Relaxed structures: Ge5Si

Films of Ge5Si with (010) faces were cut to different thicknesses. Hydrogen caps every broken bond. Indices refer to the conventional cell of the ordered crystal (Imm2). On the cubic axes of the simpler crystal in which Si and Ge aren't told apart, (010) is of the type {110}. The in-plane lattice was held at the bulk's, and all atoms relaxed.

The (010) surface of Ge5Si (Imm2), 6.1 Å film, hydrogen-capped, relaxed in PBE (GPAW):
10
Lattice="4.0417 0 0 0 5.7068 0 0 0 19.6037" pbc="T T F"
H 2.021 2.278 6.528
H 0 4.816 6.57
Ge 2.021 1.411 7.834
Ge 0 0.004 7.857
Ge 2.021 2.907 9.802
Si 0 4.281 9.802
Ge 0 0.004 11.746
Ge 2.021 1.411 11.77
H 0 4.816 13.034
H 2.021 2.278 13.076

The (010) surface of Ge5Si (Imm2), 18.2 Å film, hydrogen-capped, relaxed in PBE (GPAW):
22
Lattice="4.0417 0 0 0 5.7068 0 0 0 31.719" pbc="T T F"
H 2.021 2.275 6.527
H 0 4.811 6.572
Ge 2.021 1.408 7.835
Ge 0 0.002 7.859
Ge 2.021 2.903 9.809
Si 0 4.28 9.81
Ge 2.021 1.43 11.817
Ge 0 5.687 11.79
Ge 0 4.283 13.847
Ge 2.021 2.834 13.875
Ge 0 0.049 15.859
Si 2.021 1.429 15.859
Ge 2.021 2.834 17.844
Ge 0 4.283 17.872
Ge 2.021 1.43 19.902
Ge 0 5.687 19.929
Ge 2.021 2.903 21.91
Si 0 4.28 21.909
Ge 0 0.002 23.86
Ge 2.021 1.408 23.884
H 0 4.811 25.147
H 2.021 2.275 25.192
